Computed properties of SbPS (P4/nmm)

This crystal was modelled from UPSe (P4/nmm) by replacing U by Sb, then replacing Se by S.

We optimised the atoms and lattice with plane-wave r2SCAN+D3(BJ) in our DFT code, keeping the symmetry. For comparison we relaxed it with the hybrid HSE06+D3(BJ) (our DFT code) and rVV10 (our DFT code).

Computing times, on virtual CPUs of a shared AMD EPYC server
Method | k-points | One run
r2SCAN+D3(BJ) (our DFT code) | 11×11×4 | 41 s on 1 CPU
r2SCAN+D3(BJ) (VASP) | 11×11×4 | not given
rVV10 (our DFT code) | 11×11×4 | 46 s on 1 CPU
r2SCAN (our DFT code) | 11×11×4 | 22 s on 1 CPU
SCAN+rVV10 (VASP) | 11×11×4 | not given
HSE12 (our DFT code) | 9×9×3 | 65 s on 2 CPUs
HSE06+D3(BJ) (our DFT code) | 9×9×3 | 56 s on 2 CPUs
One run is the wall time to compute the 6-atom cell from scratch, at fixed geometry with those k-points, plus any analysis of its bands, orbitals and charges, which differs between methods.

A machine-learned potential finds that this structure, once disturbed, distorts and gains at least 161 meV per atom. The formation energy's elemental references include orthorhombic P and the S8 molecule. HSE06+D3(BJ) (our DFT code): In tests on layered crystals, this functional made a layer's own lattice about 1% too small, and put the layers about 3% too close. HSE06+D3(BJ) tends to make a metal's bands too wide and its moments too large, so a GGA is often nearer to measurement. The density of states is a broadened average over interpolated bands, and can be 20% or more from the value at the Fermi level itself.

Method | Formation energy (eV/atom) | Volume per atom (Å³) | Density of states at E_F (states/eV per atom) | Highest phonon at Γ (cm⁻¹)
r2SCAN+D3(BJ) | 0.119 | 19.56 | 0.24 | n/a
HSE06+D3(BJ) | 0.061 | 18.60 | 0.21 | 245
rVV10 | 0.091 | 21.10 | 0.28 | 204

It has no band gap in r2SCAN+D3(BJ). It has none in HSE12 or HSE06+D3(BJ) either.

At 0 K, rVV10 finds it unstable, with imaginary vibration at the zone centre (down to 338i cm⁻¹). In r2SCAN+D3(BJ) it is unstable against its elements.

The crystal is tetragonal, P4/nmm (No. 129, origin choice 1), with a = 3.710 Å, c = 8.524 Å. Its sites are P 2a (0, 0, 0); S 2c (0, 1/2, 0.380); Sb 2c (1/2, 0, 0.280).